Relaxed structures from a DFT study of Cr on Si's site in Si3N4 (P31c)

They can include metastable forms and reference structures, such as a clean host or a free molecule. Learned potentials proposed many of the starting structures, and made any amorphous part.

A periodic cell (CrN48Si35, charge +2), relaxed in r2SCAN:
84
Lattice="3.8763 -6.7139 5.6197 -7.7525 0 5.6197 -3.8763 -6.7139 -5.6197" pbc="T T T"
N -3.882 -6.724 -3.973
N -2.648 -8.844 -2.599
N -6.324 -6.677 -2.592
N -2.634 -4.593 -2.597
N -1.686 -11.135 -1.3
N -5.026 -9.345 -1.273
N -8.781 -6.391 -1.268
N -1.034 -6.403 -1.284
N -5.563 -4.4 -1.26
N -1.165 -2.613 -1.275
Si -3.59 -8.409 -1.227
N -3.87 -6.718 -1.161
Si -5.511 -6.135 -1.157
Si -2.563 -5.581 -1.165
Cr -1.33 -10.005 0.015
Si -6.182 -9.604 0.002
Si -7.972 -7.258 0.001
Si -0.214 -7.173 0.009
Si -5.223 -3.265 0.015
Si -2.308 -2.891 0
N -2.611 -8.852 0.214
N -6.327 -6.733 0.222
N -2.666 -4.58 0.218
N -5.539 -9.028 1.523
N -8.788 -7.003 1.527
N -1.028 -7.015 1.533
N -5.035 -4.093 1.536
N -1.689 -2.321 1.535
Si 0.35 -11.765 1.649
N -1.171 -10.826 1.566
Si -10.303 -7.834 1.623
Si -5.51 -7.295 1.642
N -3.872 -6.717 1.643
Si -3.566 -5.003 1.642
Si -1.638 -0.592 1.649
Si -2.553 -7.805 1.702
N -3.893 -11.193 2.501
N -7.754 -4.474 2.499
N 0.005 -4.482 2.513
Si 1.566 -3.807 2.747
Si -4.103 -12.885 2.815
Si -5.246 -10.156 2.802
Si -7.967 -6.16 2.798
Si -0.223 -6.169 2.833
Si -6.179 -3.819 2.808
Si -9.096 -3.434 2.82
Si -1.363 -3.447 2.808
Si -2.356 -10.546 2.872
N -6.53 -11.303 3.029
N -2.667 -8.854 3.038
N -6.332 -6.704 3.032
N 1.416 -6.709 3.026
N -2.628 -4.609 3.025
N -6.547 -2.136 3.028
N -5.041 -9.335 4.338
N -1.032 -6.413 4.349
N -5.561 -4.397 4.335
Si -6.443 -12.313 4.434
Si 2.246 -6.213 4.449
Si -5.5 -6.122 4.442
Si -3.568 -8.407 4.47
N -3.878 -6.714 4.452
Si -2.561 -5.59 4.455
Si -7.434 -1.716 4.452
N -7.738 -8.901 5.319
N 0.001 -8.949 5.311
N -3.869 -2.229 5.306
Si -6.143 -9.611 5.626
Si -0.232 -7.268 5.63
Si -5.217 -3.269 5.603
N -6.625 -11.269 5.808
N -2.635 -8.828 5.842
N -6.325 -6.712 5.841
N 1.417 -6.728 5.846
N -2.662 -4.577 5.836
N -6.505 -2.122 5.837
N -5.029 -4.094 7.139
N -5.578 -9.028 7.151
N -1.03 -7.019 7.16
Si -3.56 -5.017 7.249
Si -2.558 -7.837 7.268
Si -5.498 -7.29 7.258
N -3.876 -6.715 7.265
N -3.873 -6.724 10.076

A periodic cell (CrN48Si35, atomic moments summing to 1.8 μB), relaxed in r2SCAN:
84
Lattice="3.8763 -6.7139 5.6197 -7.7525 0 5.6197 -3.8763 -6.7139 -5.6197" pbc="T T T"
N -3.878 -6.721 -3.985
N -2.673 -8.858 -2.615
N -6.337 -6.691 -2.592
N -2.61 -4.601 -2.605
N -1.701 -11.198 -1.401
N -5.029 -9.338 -1.287
N -8.792 -6.373 -1.265
N -1.022 -6.372 -1.283
N -1.158 -2.624 -1.282
Si -3.545 -8.425 -1.174
N -3.876 -6.711 -1.181
Si -5.508 -6.133 -1.167
Si -2.563 -5.586 -1.173
N -5.595 -4.397 -1.247
Cr -1.205 -10.066 -0.033
Si -6.177 -9.596 -0.011
Si -7.976 -7.251 -0.003
Si -0.222 -7.195 0.004
Si -5.229 -3.264 0.006
Si -2.309 -2.888 -0.006
N -2.62 -8.805 0.207
N -6.332 -6.73 0.217
N -2.676 -4.574 0.209
N -5.572 -9.024 1.528
N -8.787 -7.004 1.527
N -1.038 -7.002 1.526
N -5.029 -4.082 1.532
N -1.694 -2.312 1.526
N -1.156 -10.836 1.642
Si -10.312 -7.838 1.632
Si -2.557 -7.841 1.626
Si -5.507 -7.29 1.639
N -3.88 -6.711 1.642
Si -3.563 -5.011 1.637
Si -1.637 -0.578 1.639
Si 0.303 -11.74 1.669
N -3.885 -11.184 2.498
N -7.745 -4.468 2.477
N -0.017 -4.485 2.458
Si -4.102 -12.867 2.814
Si -2.329 -10.526 2.845
Si -5.235 -10.154 2.798
Si -7.97 -6.153 2.802
Si -0.23 -6.168 2.806
Si -6.176 -3.814 2.796
Si 1.55 -3.83 2.756
Si -9.092 -3.436 2.803
Si -1.354 -3.442 2.799
N -6.521 -11.306 3.012
N -2.665 -8.836 3.029
N 1.39 -6.76 3.014
N -6.33 -6.689 3.026
N -2.637 -4.595 3.022
N -6.545 -2.129 3.017
N -5.012 -9.346 4.334
N -1.029 -6.397 4.343
N -5.561 -4.386 4.323
Si -6.469 -12.3 4.43
Si -3.554 -8.401 4.447
Si 2.233 -6.187 4.413
Si -5.504 -6.116 4.444
Si -2.561 -5.583 4.445
Si -7.436 -1.71 4.444
N -3.88 -6.705 4.453
N -0.003 -8.945 5.304
N -7.667 -8.844 5.257
N -3.872 -2.221 5.29
Si -6.153 -9.578 5.604
Si -0.226 -7.257 5.62
Si -5.219 -3.26 5.594
N -6.682 -11.241 5.794
N -2.63 -8.812 5.836
N -6.325 -6.675 5.846
N 1.422 -6.738 5.828
N -2.672 -4.569 5.827
N -6.501 -2.109 5.824
N -5.544 -9.03 7.135
N -5.04 -4.083 7.116
Si -5.51 -7.29 7.246
N -1.029 -7.01 7.156
Si -3.575 -5.001 7.245
Si -2.562 -7.823 7.258
N -3.882 -6.704 7.263
N -3.881 -6.732 10.062

A periodic cell (CrN48Si35, charge -2, atomic moments summing to 3.3 μB), relaxed in r2SCAN:
84
Lattice="3.8763 -6.7139 5.6197 -7.7525 0 5.6197 -3.8763 -6.7139 -5.6197" pbc="T T T"
N -3.854 -6.753 -3.986
N -2.689 -8.875 -2.607
N -6.358 -6.732 -2.563
N -2.609 -4.595 -2.596
N -5.029 -9.336 -1.28
N -8.8 -6.389 -1.252
N -1.025 -6.343 -1.271
N -1.152 -2.64 -1.278
Si -3.545 -8.401 -1.158
N -3.895 -6.678 -1.199
Si -5.521 -6.123 -1.159
Si -2.568 -5.574 -1.168
N -5.653 -4.395 -1.181
Cr -1.261 -10.05 0.009
Si -6.168 -9.596 -0.001
Si -7.972 -7.256 0.007
Si -0.207 -7.234 -0.015
Si -5.243 -3.261 0.029
Si -2.307 -2.883 0.004
N -2.701 -8.693 0.233
N -6.33 -6.737 0.234
N -2.683 -4.568 0.225
N -5.588 -9.022 1.549
N -8.772 -7.036 1.545
N -1.033 -6.996 1.523
N -1.685 -2.314 1.534
Si -10.307 -7.865 1.645
Si -2.558 -7.827 1.632
N -5.023 -4.064 1.556
Si -1.626 -0.562 1.65
Si 0.278 -11.749 1.68
Si -5.503 -7.285 1.659
N -3.891 -6.682 1.692
Si -3.563 -5 1.658
N -1.22 -11.055 1.751
N -3.894 -11.188 2.525
N -7.743 -4.472 2.475
N -0.004 -4.5 2.467
Si -4.106 -12.868 2.832
Si -5.233 -10.157 2.82
Si -7.976 -6.158 2.819
Si -0.216 -6.189 2.804
Si 1.583 -3.854 2.785
Si -6.181 -3.817 2.804
Si -9.103 -3.44 2.788
Si -1.327 -3.445 2.808
Si -2.316 -10.547 2.862
N -6.511 -11.318 3.028
N -2.651 -8.838 3.042
N 1.359 -6.861 3.032
N -6.325 -6.667 3.038
N -2.628 -4.587 3.039
N -6.545 -2.133 3.025
N 2.26 -4.585 4.107
N -4.989 -9.358 4.346
N -5.549 -4.382 4.321
N -1.027 -6.401 4.352
Si 2.235 -6.203 4.391
Si -6.482 -12.295 4.466
Si -3.55 -8.411 4.452
N -3.873 -6.706 4.473
Si -5.502 -6.114 4.466
Si -2.554 -5.584 4.458
Si -7.433 -1.72 4.456
N -7.606 -8.781 5.097
N -0.01 -8.951 5.32
N -3.861 -2.221 5.281
Si -6.203 -9.566 5.582
Si -0.219 -7.259 5.629
Si -5.205 -3.259 5.591
N -6.613 -11.259 5.84
N 1.429 -6.765 5.828
N -2.666 -4.571 5.843
N -6.488 -2.123 5.824
N -2.629 -8.797 5.855
N -6.32 -6.624 5.876
N -5.541 -9.034 7.121
N -5.027 -4.061 7.101
N -1.032 -7.007 7.165
Si -2.57 -7.812 7.273
Si -5.525 -7.301 7.25
N -3.892 -6.699 7.283
Si -3.584 -4.992 7.272
N -3.872 -6.758 10.076

A periodic cell (CrN48Si35, charge -4, atomic moments summing to 3.1 μB), relaxed in r2SCAN:
84
Lattice="3.8763 -6.7139 5.6197 -7.7525 0 5.6197 -3.8763 -6.7139 -5.6197" pbc="T T T"
Si -5.449 -6.966 -3.974
N -3.703 -6.829 -4.027
N -2.633 -8.874 -2.582
N -2.626 -4.564 -2.606
N -6.422 -6.835 -2.491
N -1.652 -11.219 -1.369
N -5.015 -9.316 -1.283
N -8.799 -6.424 -1.266
N -1.033 -6.357 -1.273
N -5.615 -4.344 -1.276
N -1.153 -2.612 -1.273
Si -3.54 -8.363 -1.173
N -3.903 -6.64 -1.232
Si -5.534 -6.071 -1.205
Si -2.574 -5.542 -1.174
Si -6.132 -9.584 0.003
Si -7.935 -7.257 -0.014
Si -0.252 -7.289 0.006
Si -5.27 -3.254 -0.021
Si -2.306 -2.8 0.04
N -2.722 -8.641 0.21
N -6.313 -6.693 0.228
N -2.666 -4.523 0.22
Cr -1.376 -10.178 0.468
N -8.701 -7.077 1.546
N -1.055 -6.961 1.536
N -5.043 -4.053 1.53
N -1.675 -2.223 1.539
Si 0.329 -11.817 1.633
N -5.576 -9.002 1.555
Si -10.224 -7.925 1.645
Si -5.483 -7.257 1.647
Si -3.558 -4.973 1.639
N -1.362 -11.811 1.75
Si -2.56 -7.858 1.659
N -3.883 -6.645 1.685
N -3.862 -11.171 2.529
N -7.75 -4.465 2.498
N 0 -4.455 2.482
Si -2.186 -10.459 2.641
Si -4.09 -12.852 2.834
Si -5.181 -10.134 2.842
Si -7.968 -6.162 2.823
Si -0.228 -6.142 2.793
Si -6.182 -3.803 2.799
Si -9.111 -3.418 2.802
Si -1.336 -3.372 2.779
Si 1.601 -3.845 2.862
N -6.485 -11.307 3.033
N 1.377 -6.768 3
N -6.319 -6.66 3.038
N -2.633 -4.546 3.031
N -6.543 -2.12 3.03
N -2.807 -8.762 3.089
N -1.037 -6.377 4.342
N -5.542 -4.374 4.318
N -5.058 -9.324 4.382
Si 2.232 -6.151 4.395
Si -2.562 -5.558 4.444
Si -6.446 -12.296 4.465
Si -3.621 -8.38 4.492
N -3.896 -6.657 4.518
Si -5.519 -6.102 4.47
Si -7.429 -1.701 4.47
N -7.7 -8.879 5.263
N -0.039 -8.942 5.31
N -3.833 -2.231 5.291
Si -6.25 -9.595 5.63
Si -0.229 -7.257 5.612
Si -5.176 -3.273 5.602
N 1.418 -6.834 5.745
N -2.653 -4.555 5.845
N -6.456 -2.152 5.81
N -6.453 -11.314 5.863
N -2.657 -8.792 5.866
N -6.349 -6.648 5.855
N -5.524 -9.014 7.138
N -5.015 -4.071 7.135
Si -5.528 -7.283 7.239
N -1.039 -6.985 7.15
Si -2.564 -7.803 7.274
N -3.887 -6.688 7.284
Si -3.554 -4.986 7.28
N -3.869 -6.731 10.063

A periodic cell (CrN48Si35, charge -3, atomic moments summing to 3.7 μB), relaxed in r2SCAN:
84
Lattice="3.8763 -6.7139 5.6197 -7.7525 0 5.6197 -3.8763 -6.7139 -5.6197" pbc="T T T"
N -3.862 -6.724 -4.006
N -2.703 -8.848 -2.634
N -6.343 -6.705 -2.584
N -2.556 -4.635 -2.597
N -5.052 -9.31 -1.296
N -8.781 -6.403 -1.271
N -1.02 -6.391 -1.258
N -1.142 -2.651 -1.277
Si -3.548 -8.408 -1.155
N -3.896 -6.668 -1.218
Si -5.511 -6.107 -1.169
Si -2.553 -5.593 -1.167
N -5.669 -4.384 -1.168
Cr -1.703 -10.289 -0.056
Si -6.163 -9.593 -0.002
Si -7.96 -7.25 -0.003
Si -0.234 -7.328 0.008
Si -5.248 -3.249 0.029
Si -2.305 -2.885 -0.002
N -6.32 -6.731 0.227
N -2.675 -4.57 0.224
N -2.788 -8.629 0.272
N -8.764 -7.037 1.535
N -1.049 -6.985 1.542
N -1.682 -2.313 1.528
N -5.597 -9.018 1.553
Si -10.312 -7.839 1.623
N -5.016 -4.044 1.556
Si -1.618 -0.559 1.638
Si 0.299 -11.713 1.657
Si -2.579 -7.795 1.658
Si -5.505 -7.28 1.658
N -3.908 -6.648 1.72
Si -3.561 -4.982 1.661
N -1.091 -10.866 1.818
N -3.863 -11.168 2.534
N -7.727 -4.484 2.484
N 0.009 -4.492 2.498
Si -4.095 -12.848 2.822
Si -5.217 -10.148 2.826
Si -7.984 -6.169 2.83
Si -0.211 -6.189 2.811
Si -6.175 -3.819 2.801
Si 1.599 -3.824 2.776
Si -9.087 -3.453 2.787
Si -1.324 -3.439 2.814
Si -2.284 -10.502 2.863
N -6.467 -11.333 3.012
N 1.352 -6.881 3.044
N -6.335 -6.686 3.044
N -2.626 -4.578 3.043
N -6.535 -2.136 3.019
N -2.677 -8.809 3.065
N 2.472 -4.632 3.917
N -5.55 -4.387 4.316
N -5.023 -9.339 4.355
N -1.034 -6.397 4.355
Si 2.275 -6.191 4.379
Si -7.426 -1.727 4.449
Si -6.462 -12.297 4.465
Si -3.579 -8.403 4.471
N -3.886 -6.695 4.491
Si -5.522 -6.125 4.477
Si -2.561 -5.577 4.467
N -7.708 -8.911 5.253
N -0.009 -8.947 5.316
N -3.852 -2.214 5.262
Si -6.248 -9.601 5.605
Si -0.212 -7.251 5.621
Si -5.196 -3.247 5.568
N 1.44 -6.771 5.811
N -2.669 -4.564 5.848
N -6.48 -2.117 5.812
N -6.495 -11.313 5.864
N -2.632 -8.786 5.861
N -6.342 -6.669 5.873
N -5.516 -9.049 7.128
N -5.029 -4.04 7.064
N -1.024 -6.999 7.159
Si -2.569 -7.798 7.276
Si -5.533 -7.319 7.257
N -3.901 -6.694 7.289
Si -3.602 -4.979 7.292
N -3.844 -6.775 10.078

A periodic cell (CrN48Si35, charge -1, atomic moments summing to 2.6 μB), relaxed in r2SCAN:
84
Lattice="3.8763 -6.7139 5.6197 -7.7525 0 5.6197 -3.8763 -6.7139 -5.6197" pbc="T T T"
N -3.868 -6.739 -3.987
N -2.677 -8.869 -2.614
N -6.352 -6.721 -2.575
N -2.613 -4.596 -2.613
N -1.745 -11.251 -1.413
N -5.025 -9.338 -1.285
N -8.803 -6.376 -1.257
N -1.02 -6.338 -1.282
N -1.158 -2.63 -1.285
Si -3.534 -8.417 -1.165
N -3.884 -6.697 -1.195
Si -5.515 -6.132 -1.167
Si -2.568 -5.575 -1.18
N -5.623 -4.4 -1.226
Cr -1.149 -10.048 -0.061
Si -6.172 -9.594 -0.011
Si -7.978 -7.251 0.001
Si -0.203 -7.176 -0.006
Si -5.238 -3.269 0.01
Si -2.31 -2.884 -0.003
N -2.611 -8.752 0.193
N -6.333 -6.733 0.225
N -2.682 -4.57 0.21
N -5.576 -9.023 1.534
N -8.783 -7.013 1.534
N -1.032 -6.992 1.521
N -5.027 -4.077 1.54
N -1.692 -2.318 1.53
Si -10.311 -7.851 1.637
Si -2.549 -7.84 1.609
Si -5.503 -7.287 1.646
Si -3.563 -5.01 1.64
Si -1.634 -0.578 1.646
Si 0.271 -11.742 1.671
N -1.207 -10.963 1.67
N -3.88 -6.705 1.652
N -0.019 -4.494 2.446
N -3.895 -11.193 2.505
N -7.744 -4.464 2.468
Si -4.107 -12.872 2.822
Si -2.321 -10.547 2.833
Si -5.232 -10.157 2.802
Si -0.223 -6.177 2.804
Si -7.971 -6.148 2.806
Si -6.178 -3.81 2.796
Si 1.553 -3.848 2.776
Si -9.1 -3.434 2.789
Si -1.343 -3.446 2.801
N -6.523 -11.305 3.017
N -2.655 -8.842 3.018
N 1.376 -6.808 3.022
N -6.325 -6.674 3.029
N -2.635 -4.592 3.026
N -6.547 -2.127 3.018
N -4.989 -9.355 4.331
N -1.026 -6.399 4.347
N -5.551 -4.378 4.318
Si -6.485 -12.292 4.442
Si -3.542 -8.406 4.435
Si 2.213 -6.194 4.414
Si -2.556 -5.583 4.447
Si -7.439 -1.709 4.446
N -3.873 -6.706 4.455
Si -5.497 -6.108 4.452
N -7.6 -8.758 5.165
N -0.011 -8.952 5.307
N -3.869 -2.22 5.289
Si -6.162 -9.551 5.585
Si -0.226 -7.265 5.625
Si -5.216 -3.259 5.597
N -6.69 -11.222 5.796
N -2.627 -8.806 5.837
N 1.421 -6.768 5.834
N -2.671 -4.568 5.829
N -6.497 -2.112 5.82
N -6.312 -6.612 5.871
N -5.534 -9.023 7.121
N -5.035 -4.073 7.118
Si -5.514 -7.284 7.248
N -1.034 -7.012 7.159
Si -2.567 -7.819 7.26
N -3.882 -6.699 7.268
Si -3.578 -4.995 7.252
N -3.889 -6.737 10.066

A periodic cell (CrN48Si35, charge +1, atomic moments summing to 0.9 μB), relaxed in r2SCAN:
84
Lattice="3.8763 -6.7139 5.6197 -7.7525 0 5.6197 -3.8763 -6.7139 -5.6197" pbc="T T T"
N -3.884 -6.716 -3.968
N -2.663 -8.853 -2.599
N -6.335 -6.68 -2.584
N -2.629 -4.589 -2.591
N -1.703 -11.159 -1.335
N -5.025 -9.345 -1.27
N -8.793 -6.389 -1.262
N -1.037 -6.392 -1.281
N -5.577 -4.403 -1.253
N -1.164 -2.616 -1.269
Si -3.567 -8.419 -1.193
N -3.873 -6.718 -1.159
Si -5.511 -6.138 -1.153
Si -2.57 -5.579 -1.162
Cr -1.275 -10.009 -0.004
Si -6.182 -9.6 0.003
Si -7.98 -7.257 0.004
Si -0.212 -7.18 0.006
Si -5.228 -3.267 0.013
Si -2.311 -2.885 0.007
N -2.595 -8.829 0.222
N -6.334 -6.736 0.229
N -2.675 -4.573 0.223
N -5.548 -9.025 1.53
N -8.792 -7.003 1.532
N -1.033 -7.015 1.53
N -5.038 -4.093 1.538
N -1.696 -2.311 1.54
N -1.184 -10.837 1.588
Si -10.313 -7.833 1.637
Si -3.568 -5.006 1.649
Si 0.322 -11.741 1.662
Si -2.557 -7.821 1.681
Si -5.509 -7.29 1.651
N -3.877 -6.713 1.655
Si -1.642 -0.579 1.65
N -3.9 -11.195 2.504
N -7.756 -4.47 2.495
N -0.016 -4.483 2.477
Si -4.11 -12.882 2.82
Si -5.244 -10.155 2.809
Si -7.974 -6.155 2.805
Si -0.229 -6.165 2.821
Si -6.182 -3.818 2.809
Si 1.55 -3.827 2.769
Si -9.098 -3.431 2.82
Si -1.361 -3.444 2.809
Si -2.352 -10.551 2.859
N -6.529 -11.301 3.031
N -2.669 -8.856 3.038
N -6.337 -6.696 3.038
N 1.401 -6.726 3.028
N -2.637 -4.598 3.035
N -6.551 -2.135 3.031
N -5.032 -9.338 4.343
N -1.036 -6.408 4.346
N -5.563 -4.392 4.336
Si -6.458 -12.305 4.441
Si 2.238 -6.183 4.442
Si -5.501 -6.12 4.449
Si -3.563 -8.407 4.465
N -3.878 -6.711 4.46
Si -2.563 -5.585 4.46
Si -7.438 -1.71 4.458
N -7.704 -8.871 5.28
N -0.004 -8.948 5.309
N -3.874 -2.228 5.307
Si -6.151 -9.595 5.627
Si -0.231 -7.263 5.626
Si -5.223 -3.267 5.61
N -6.642 -11.256 5.812
N -2.634 -8.825 5.845
N 1.414 -6.731 5.844
N -2.67 -4.571 5.843
N -6.505 -2.115 5.841
N -6.324 -6.692 5.851
N -5.041 -4.094 7.138
N -5.566 -9.025 7.153
N -1.033 -7.019 7.16
Si -2.564 -7.833 7.27
Si -5.505 -7.287 7.263
N -3.88 -6.711 7.273
Si -3.572 -5.01 7.259
N -3.88 -6.725 10.08

A periodic cell (CrN48Si35, charge +2), relaxed in r2SCAN:
84
Lattice="3.8763 -6.7139 5.6197 -7.7525 0 5.6197 -3.8763 -6.7139 -5.6197" pbc="T T T"
N -3.875 -6.719 -3.954
N -2.658 -8.854 -2.593
N -6.325 -6.664 -2.592
N -2.628 -4.595 -2.59
N -1.695 -11.128 -1.289
N -5.037 -9.345 -1.278
N -8.779 -6.396 -1.275
N -1.036 -6.406 -1.284
N -5.559 -4.399 -1.269
N -1.159 -2.614 -1.279
Si -3.601 -8.403 -1.23
Si -5.516 -6.131 -1.156
Si -2.561 -5.577 -1.168
N -3.879 -6.709 -1.13
Si -0.19 -7.253 -0.054
Si -1.294 -10.047 -0.018
Si -6.19 -9.61 -0.003
Si -7.983 -7.263 -0.005
Si -5.225 -3.265 0
Si -2.3 -2.877 -0.005
N -2.622 -8.84 0.193
N -6.33 -6.739 0.224
N -2.658 -4.573 0.223
N -1.155 -10.816 1.531
N -5.547 -9.036 1.527
N -8.782 -7.013 1.528
N -1.029 -7.012 1.521
N -5.041 -4.089 1.532
N -1.696 -2.311 1.537
Cr -2.569 -7.87 1.633
Si -10.305 -7.833 1.633
N -3.868 -6.705 1.64
Si -3.555 -4.944 1.646
Si -1.632 -0.576 1.646
Si 0.326 -11.737 1.65
Si -5.56 -7.318 1.651
N -3.882 -11.174 2.491
N -7.752 -4.467 2.492
N -0.003 -4.482 2.488
Si -4.102 -12.873 2.813
Si -2.294 -10.606 2.81
Si -5.248 -10.167 2.81
Si -7.983 -6.146 2.795
Si -6.187 -3.811 2.812
Si 1.579 -3.83 2.794
Si -9.102 -3.432 2.812
Si -1.352 -3.442 2.798
Si -0.2 -6.15 2.856
N -6.518 -11.315 3.028
N -6.338 -6.693 3.035
N 1.421 -6.708 3.03
N -2.624 -4.606 3.034
N -6.542 -2.129 3.031
N -2.646 -8.866 3.062
N -5.047 -9.333 4.335
N -1.037 -6.425 4.346
N -5.562 -4.391 4.335
N -3.884 -6.713 4.414
Si -5.511 -6.114 4.45
Si -6.439 -12.308 4.45
Si -3.598 -8.411 4.506
Si 2.249 -6.157 4.457
Si -2.558 -5.591 4.46
Si -7.437 -1.703 4.456
N -0.001 -8.951 5.304
N -7.759 -8.944 5.31
N -3.875 -2.235 5.308
Si -6.175 -9.608 5.629
Si -0.219 -7.267 5.633
Si -5.227 -3.271 5.616
N -6.572 -11.284 5.83
N -2.628 -8.823 5.845
N -6.326 -6.728 5.836
N 1.421 -6.734 5.842
N -2.665 -4.58 5.839
N -6.506 -2.117 5.841
N -5.567 -9.026 7.149
N -5.037 -4.099 7.143
N -1.026 -7.012 7.157
N -3.878 -6.714 7.248
Si -2.554 -7.826 7.276
Si -5.503 -7.295 7.261
Si -3.567 -5.014 7.259
N -3.875 -6.716 10.078

A periodic cell (CrN48Si35, atomic moments summing to 1.8 μB), relaxed in r2SCAN:
84
Lattice="3.8763 -6.7139 5.6197 -7.7525 0 5.6197 -3.8763 -6.7139 -5.6197" pbc="T T T"
N -3.879 -6.717 -3.976
N -2.663 -8.845 -2.6
N -6.33 -6.69 -2.596
N -2.631 -4.604 -2.592
N -1.666 -11.12 -1.286
N -5.052 -9.324 -1.286
N -8.787 -6.41 -1.284
N -1.029 -6.404 -1.279
N -5.559 -4.419 -1.261
N -1.164 -2.619 -1.278
Si -3.571 -8.419 -1.183
N -3.878 -6.72 -1.167
Si -5.509 -6.148 -1.162
Si -2.564 -5.594 -1.164
Si -1.34 -9.999 -0.004
Si -6.187 -9.604 -0.005
Si -7.99 -7.27 -0.009
Si -0.194 -7.265 -0.025
Si -5.236 -3.266 -0.003
Si -2.312 -2.887 -0.006
N -2.638 -8.875 0.173
N -6.354 -6.742 0.208
N -2.676 -4.573 0.215
N -1.157 -10.814 1.536
N -5.576 -9.029 1.532
N -8.789 -7.016 1.525
N -0.935 -6.971 1.512
N -5.037 -4.052 1.541
N -1.696 -2.313 1.527
Si 0.315 -11.732 1.643
Si -10.316 -7.837 1.637
Si -5.549 -7.294 1.636
N -3.963 -6.65 1.632
Si -3.579 -4.979 1.642
Si -1.633 -0.579 1.639
Cr -2.546 -7.813 1.685
N -3.881 -11.195 2.497
N -7.755 -4.471 2.496
N 0.01 -4.456 2.509
Si -4.099 -12.882 2.808
Si -2.3 -10.574 2.822
Si -5.231 -10.156 2.809
Si -7.986 -6.157 2.805
Si -0.185 -6.139 2.821
Si -6.186 -3.813 2.811
Si 1.586 -3.815 2.812
Si -9.108 -3.441 2.811
Si -1.354 -3.436 2.806
N -6.509 -11.315 3.025
N -6.352 -6.699 3.031
N 1.444 -6.687 3.027
N -2.629 -4.598 3.023
N -6.546 -2.129 3.039
N -2.648 -8.91 3.119
N -5.044 -9.339 4.345
N -1.018 -6.398 4.337
N -5.566 -4.403 4.336
Si -6.437 -12.305 4.449
N -3.868 -6.72 4.444
Si -5.498 -6.136 4.435
Si -2.555 -5.592 4.445
Si -3.577 -8.426 4.488
Si 2.258 -6.135 4.453
Si -7.444 -1.703 4.457
N -7.747 -8.957 5.302
N -0.007 -8.947 5.296
N -3.886 -2.243 5.304
Si -6.183 -9.61 5.624
Si -0.219 -7.261 5.616
Si -5.232 -3.279 5.617
N -6.543 -11.297 5.839
N -6.302 -6.745 5.819
N 1.424 -6.733 5.833
N -2.667 -4.58 5.831
N -6.511 -2.121 5.837
N -2.642 -8.832 5.863
N -1.024 -7.023 7.15
N -5.568 -9.029 7.154
N -5.032 -4.093 7.15
Si -2.556 -7.834 7.274
Si -5.5 -7.294 7.256
N -3.871 -6.713 7.265
Si -3.561 -5.013 7.257
N -3.871 -6.717 10.08

A periodic cell (CrN48Si35, charge -2, atomic moments summing to 3.2 μB), relaxed in r2SCAN:
84
Lattice="3.8763 -6.7139 5.6197 -7.7525 0 5.6197 -3.8763 -6.7139 -5.6197" pbc="T T T"
N -3.879 -6.724 -3.982
N -2.646 -8.837 -2.615
N -6.329 -6.707 -2.593
N -2.627 -4.622 -2.588
N -1.582 -11.138 -1.31
N -5.089 -9.282 -1.309
N -8.795 -6.425 -1.291
N -1.03 -6.407 -1.288
N -1.169 -2.621 -1.279
Si -3.548 -8.46 -1.161
N -3.867 -6.749 -1.168
N -5.537 -4.455 -1.243
Si -5.492 -6.175 -1.149
Si -2.566 -5.616 -1.137
Si -1.374 -10.003 0.01
Si -6.184 -9.6 -0.01
Si -7.999 -7.281 -0.013
Si -0.184 -7.239 -0.006
Si -5.251 -3.252 -0.019
Si -2.329 -2.889 -0.012
N -2.706 -9.037 0.129
N -6.379 -6.753 0.2
N -2.695 -4.559 0.211
N -1.162 -10.849 1.547
N -5.595 -9.024 1.533
N -8.802 -7.009 1.512
N -0.855 -6.81 1.451
N -5.033 -3.968 1.546
N -1.697 -2.311 1.513
Si 0.309 -11.736 1.648
Si -10.319 -7.843 1.633
Si -5.546 -7.27 1.638
Si -3.612 -4.97 1.648
Si -1.633 -0.579 1.636
Cr -2.514 -7.768 1.712
N -4.065 -6.547 1.672
N -3.883 -11.216 2.504
N -7.756 -4.472 2.492
N 0.033 -4.414 2.562
Si -4.095 -12.89 2.808
Si -2.303 -10.568 2.847
Si -5.21 -10.144 2.81
Si -7.998 -6.163 2.808
Si -0.173 -6.113 2.789
Si -6.187 -3.803 2.803
Si 1.613 -3.803 2.83
Si -9.115 -3.449 2.811
Si -1.357 -3.423 2.811
N -6.497 -11.317 3.017
N -6.391 -6.727 3.038
N 1.462 -6.675 3.019
N -2.635 -4.568 3.021
N -6.552 -2.125 3.051
N -2.656 -8.987 3.216
N -0.992 -6.37 4.332
N -5.569 -4.413 4.323
Si -6.437 -12.3 4.446
N -5.073 -9.334 4.355
Si -5.481 -6.158 4.404
Si 2.275 -6.133 4.44
Si -2.549 -5.603 4.41
Si -3.571 -8.449 4.485
N -3.856 -6.729 4.459
Si -7.448 -1.709 4.461
N -7.768 -8.95 5.334
N -0.014 -8.932 5.272
N -3.897 -2.252 5.299
Si -6.208 -9.599 5.627
Si -0.215 -7.248 5.598
Si -5.235 -3.295 5.609
N -6.538 -11.301 5.843
N -6.257 -6.772 5.789
N 1.433 -6.73 5.824
N -2.665 -4.583 5.814
N -6.516 -2.134 5.835
N -2.665 -8.837 5.893
N -1.015 -7.034 7.146
N -5.024 -4.097 7.143
N -5.571 -9.033 7.162
Si -5.495 -7.292 7.246
Si -3.547 -5.012 7.246
Si -2.552 -7.837 7.28
N -3.86 -6.711 7.278
N -3.86 -6.727 10.089
